La5N4As (C2/m)

La5N4As was derived from La5N4P (C2/m; itself made from LaN by substitution) by replacing P by As.

How was it computed?
Structure relaxed by PBEsol in the program VASP. Relaxed separately: the machine-learned potential PET-MAD-S 1.6.

Computing times, on virtual CPUs of a shared server
Method | k-points | One run
PBEsol (VASP) | 9×9×9 | 3.8 min on 16 CPUs
PET-MAD-S 1.6 | n/a | 2.7 s on 1 CPU
One run is the wall time to compute the 10-atom cell from scratch, at fixed geometry with those k-points, plus any analysis of its bands, orbitals and charges, which differs between methods.

A machine-learned potential finds that this structure, once disturbed, distorts and gains at least 23 meV per atom. The density of states is a broadened average over interpolated bands, and can be 20% or more from the value at the Fermi level itself.

Where are the atoms?
data_La5N4As
_symmetry_space_group_name_H-M 'C2/m'
_symmetry_Int_Tables_number 12
_cell_length_a 12.491
_cell_length_b 3.755
_cell_length_c 9.871
_cell_angle_alpha 90
_cell_angle_beta 118.37
_cell_angle_gamma 90
loop_
_atom_site_label
_atom_site_fract_x
_atom_site_fract_y
_atom_site_fract_z
N1 0.3949 0 0.5959
N2 0.1751 0 0.7598
As1 0 0 0
La1 0.2062 0 0.3218
La2 0.3938 0 0.1416
La3 0 0 0.5

What does the calculation predict?
Method | Formation energy (eV/atom) | Volume per atom (Å³) | Bulk modulus (GPa) | Density of states at E_F (states/eV per atom)
PBEsol | −1.344 | 20.37 | n/a | 0.13
PET-MAD-S 1.6 | −1.582 | 20.14 | 85 | n/a

It has no band gap in PBEsol, and the states at the Fermi level are mainly La d and As p.

What is known of its stability?
At 0 K, PET-MAD-S 1.6 finds no imaginary vibration in a supercell of 40 atoms.